Relaxed structures: MgSb2O6

One point defect at a time was put into MgSb2O6: Mg vacancy; Sb-on-Mg antisite. The perfect cell has 36 atoms. Its lattice was held, and the atoms relaxed.

A neutral Mg vacancy in MgSb2O6 (P42/mnm), 36-atom cell, spin-polarized, relaxed in r2SCAN (VASP):
{"group": "Immm", "cell": {"a": 6.595, "b": 6.595, "c": 18.522}, "sites": [["Mg", "2c", 0, 0, 0.5], ["Mg", "4j", 0, 0.5, 0.2515], ["O", "4g", 0, 0.3228, 0], ["O", "4h", 0, 0.3084, 0.5], ["O", "8l", 0, 0.3, 0.3352], ["O", "8l", 0, 0.3019, 0.1657], ["O", "8m", 0.1899, 0, 0.2487], ["O", "8m", 0.1985, 0, 0.4128], ["O", "8m", 0.204, 0, 0.0874], ["Sb", "4i", 0, 0, 0.1629], ["Sb", "4i", 0, 0, 0.3321], ["Sb", "4j", 0, 0.5, 0.0874], ["Sb", "4j", 0, 0.5, 0.4165]]}

A neutral Mg vacancy in MgSb2O6 (P42/mnm), 36-atom cell, spin-polarized, relaxed in PBE (VASP):
{"group": "Immm", "cell": {"a": 6.686, "b": 6.686, "c": 18.76}, "sites": [["Mg", "2c", 0, 0, 0.5], ["Mg", "4j", 0, 0.5, 0.251], ["O", "4g", 0, 0.3192, 0], ["O", "4h", 0, 0.3088, 0.5], ["O", "8l", 0, 0.3008, 0.3349], ["O", "8l", 0, 0.3027, 0.1652], ["O", "8m", 0.1897, 0, 0.2487], ["O", "8m", 0.1974, 0, 0.4132], ["O", "8m", 0.2033, 0, 0.0869], ["Sb", "4i", 0, 0, 0.1628], ["Sb", "4i", 0, 0, 0.3322], ["Sb", "4j", 0, 0.5, 0.086], ["Sb", "4j", 0, 0.5, 0.4164]]}

A neutral Sb-on-Mg antisite in MgSb2O6 (P42/mnm), 36-atom cell, relaxed in r2SCAN (VASP):
{"group": "Immm", "cell": {"a": 6.595, "b": 6.595, "c": 18.522}, "sites": [["Mg", "2c", 0, 0, 0.5], ["Mg", "4j", 0, 0.5, 0.2507], ["O", "4g", 0, 0.3198, 0], ["O", "4h", 0, 0.311, 0.5], ["O", "8l", 0, 0.3, 0.1665], ["O", "8l", 0, 0.3007, 0.3354], ["O", "8m", 0.1937, 0, 0.2543], ["O", "8m", 0.1989, 0, 0.416], ["O", "8m", 0.2022, 0, 0.0935], ["Sb", "2a", 0, 0, 0], ["Sb", "4i", 0, 0, 0.1739], ["Sb", "4i", 0, 0, 0.3367], ["Sb", "4j", 0, 0.5, 0.0874], ["Sb", "4j", 0, 0.5, 0.4148]]}

A neutral Sb-on-Mg antisite in MgSb2O6 (P42/mnm), 36-atom cell, relaxed in PBE (VASP):
{"group": "Immm", "cell": {"a": 6.686, "b": 6.686, "c": 18.76}, "sites": [["Mg", "2c", 0, 0, 0.5], ["Mg", "4j", 0, 0.5, 0.2509], ["O", "4g", 0, 0.3183, 0], ["O", "4h", 0, 0.311, 0.5], ["O", "8l", 0, 0.3004, 0.1669], ["O", "8l", 0, 0.3017, 0.3354], ["O", "8m", 0.1933, 0, 0.2541], ["O", "8m", 0.1981, 0, 0.4161], ["O", "8m", 0.2009, 0, 0.0918], ["Sb", "2a", 0, 0, 0], ["Sb", "4i", 0, 0, 0.1736], ["Sb", "4i", 0, 0, 0.3366], ["Sb", "4j", 0, 0.5, 0.0875], ["Sb", "4j", 0, 0.5, 0.4151]]}
